Relaxed structures: HfZrAs2S2

Films of HfZrAs2S2 with (100) faces were cut to different thicknesses. Each has the bulk's composition, and bare surfaces. Indices refer to the conventional cell of the ordered crystal (Imm2). The in-plane lattice was held at the bulk's, and all atoms relaxed.

HfZrAs2S2 (Imm2), relaxed in PBEsol:
{"group": "Imm2", "cell": {"a": 3.558, "b": 5.071, "c": 12.265}, "sites": [["As", "4d", 0, 0.2372, 0.361], ["Hf", "2a", 0, 0, 0.9995], ["S", "2b", 0, 0.5, 0.0685], ["S", "2b", 0, 0.5, 0.6496], ["Zr", "2a", 0, 0, 0.7217]]}

The (100) surface of HfZrAs2S2 (Imm2), 3.6 Å film, relaxed in r2SCAN:
12
Lattice="5.0962 0 0 0 12.4251 0 0 0 14.779" pbc="T T F"
S 0 4.884 5.981
S 0 11.027 6.035
Hf 2.548 5.667 6.509
Zr 2.548 10.238 6.522
As 1.203 7.939 6.655
As 3.894 7.939 6.655
As 1.346 1.727 8.125
As 3.751 1.727 8.125
Zr 0 4.025 8.257
Hf 0 11.88 8.27
S 2.548 4.814 8.744
S 2.548 11.097 8.798

The (100) surface of HfZrAs2S2 (Imm2), 3.6 Å film, relaxed in PBEsol:
12
Lattice="5.0707 0 0 0 12.2649 0 0 0 14.779" pbc="T T F"
S 0 4.902 5.991
S 0 10.801 6.029
Hf 2.535 5.568 6.543
Zr 2.535 10.131 6.546
As 1.208 7.839 6.788
As 3.863 7.839 6.788
As 1.328 1.706 7.991
As 3.743 1.706 7.991
Zr 0 3.999 8.233
Hf 0 11.701 8.236
S 2.535 4.668 8.75
S 2.535 11.035 8.788

The (100) surface of HfZrAs2S2 (Imm2), 5.3 Å film, relaxed in r2SCAN:
18
Lattice="5.0962 0 0 0 12.4251 0 0 0 16.5581" pbc="T T F"
S 0 5.581 6.11
S 0 10.365 6.14
Hf 2.548 6.29 6.632
Zr 2.548 9.605 6.609
As 1.268 1.724 7.064
As 3.828 1.724 7.064
Zr 0 3.971 8.279
S 2.548 4.54 8.279
As 1.23 7.937 8.279
As 3.866 7.937 8.279
S 2.548 11.363 8.279
Hf 0 11.906 8.279
As 1.268 1.724 9.494
As 3.828 1.724 9.494
Hf 2.548 6.29 9.926
Zr 2.548 9.605 9.949
S 0 5.581 10.449
S 0 10.365 10.418

The (100) surface of HfZrAs2S2 (Imm2), 5.3 Å film, relaxed in PBEsol:
18
Lattice="5.0707 0 0 0 12.2649 0 0 0 16.5581" pbc="T T F"
S 0 5.544 6.13
S 0 10.185 6.153
Hf 2.535 6.186 6.649
Zr 2.535 9.508 6.631
As 1.26 1.704 7.068
As 3.81 1.704 7.068
Zr 0 3.978 8.279
S 2.535 4.439 8.279
As 1.224 7.838 8.279
As 3.846 7.838 8.279
S 2.535 11.258 8.279
Hf 0 11.696 8.279
As 1.26 1.704 9.49
As 3.81 1.704 9.49
Hf 2.535 6.186 9.909
Zr 2.535 9.508 9.927
S 0 5.544 10.428
S 0 10.185 10.405

The (100) surface of HfZrAs2S2 (Imm2), 7.1 Å film, relaxed in r2SCAN:
24
Lattice="5.0962 0 0 0 12.4251 0 0 0 18.3371" pbc="T T F"
S 0 5.61 6.248
S 0 10.337 6.252
As 1.303 1.721 6.401
As 3.793 1.721 6.401
Hf 2.548 6.205 6.9
Zr 2.548 9.696 6.864
Zr 0 3.519 8.002
Hf 0 12.36 7.974
S 2.548 4.382 8.389
S 2.548 11.534 8.375
As 1.234 7.941 8.46
As 3.862 7.941 8.46
As 1.314 1.728 9.877
As 3.782 1.728 9.877
S 0 10.595 9.948
S 0 5.321 9.962
Zr 2.548 9.732 10.335
Hf 2.548 6.147 10.363
Hf 0 12.417 11.437
Zr 0 3.483 11.473
As 1.245 7.933 11.937
As 3.851 7.933 11.937
S 2.548 4.124 12.086
S 2.548 11.823 12.089

The (100) surface of HfZrAs2S2 (Imm2), 7.1 Å film, relaxed in PBEsol:
24
Lattice="5.0707 0 0 0 12.2649 0 0 0 18.3371" pbc="T T F"
S 0 5.596 6.318
S 0 10.141 6.319
As 1.298 1.7 6.416
As 3.772 1.7 6.416
Hf 2.535 6.127 6.942
Zr 2.535 9.568 6.912
Zr 0 3.501 8.016
Hf 0 12.178 7.993
S 2.535 4.294 8.411
S 2.535 11.412 8.403
As 1.23 7.839 8.528
As 3.841 7.839 8.528
As 1.306 1.706 9.809
As 3.765 1.706 9.809
S 0 5.279 9.934
S 0 10.426 9.926
Hf 2.535 6.045 10.344
Zr 2.535 9.634 10.321
Zr 0 3.435 11.425
Hf 0 12.26 11.395
As 1.237 7.833 11.921
As 3.834 7.833 11.921
S 2.535 4.009 12.018
S 2.535 11.729 12.019
